Computed properties of Fe8CoNi7 (P2/m)

The starting structure is that of NiFe (P4/mmm), with 1/8 of the Ni replaced by Co in one ordered arrangement.

The DFT code relaxed the cell in PBEsol, with the DFT code's soft PAW datasets, plane waves to 420 eV, Gaussian smearing of 0.1 eV. That geometry also served for r2SCAN. A copy was also relaxed with the machine-learned potential MACE-MPA-0.

Computing times, on virtual CPUs of a shared Intel Xeon (Granite Rapids) server
Method | k-points | One run
PBEsol | 8×7×4 | 1.8 min on 16 CPUs
r2SCAN | 8×7×4 | 2.8 min on 12 CPUs
MACE-MPA-0 | n/a | under 1 s on 1 CPU
One run is the wall time to compute the 16-atom cell from scratch, at fixed geometry with those k-points, plus any analysis of its bands, orbitals and charges, which differs between methods.

The density of states is a broadened average over interpolated bands, and can be 20% or more from the value at the Fermi level itself. The spins were started parallel, and another order may lie lower. The k-mesh alone can make changes of about 3% in the density of states, so its trend here is hardly resolved.

Property | Method and value
Formation energy (eV/atom) | PBEsol gives −0.039, MACE-MPA-0 gives −0.037
Bulk modulus (GPa) | MACE-MPA-0 gives 172
Density of states within 0.4 eV of E_F (states/eV per atom) | PBEsol gives 0.89, r2SCAN gives 0.64

At 0 K, MACE-MPA-0 finds no imaginary vibration in a supercell of 64 atoms.

The crystal is monoclinic (P2/m). Its primitive cell in fractional coordinates:
a, b, c = 4.297, 4.947, 8.211 Å; α, β, γ = 90°, 99.87°, 90°
Fe 0 0.7499 0
Fe 0 0.2501 0
Fe 0.2491 0.7492 0.7489
Fe 0.2491 0.2508 0.7489
Fe 0.5 0.7487 0.5
Fe 0.5 0.2513 0.5
Fe 0.7509 0.7492 0.2511
Fe 0.7509 0.2508 0.2511
Co 0 0.5 0.5
Ni 0.5 0 0
Ni 0.5 0.5 0
Ni 0.7493 0 0.7498
Ni 0.7495 0.5 0.7516
Ni 0 0 0.5
Ni 0.2507 0 0.2502
Ni 0.2505 0.5 0.2484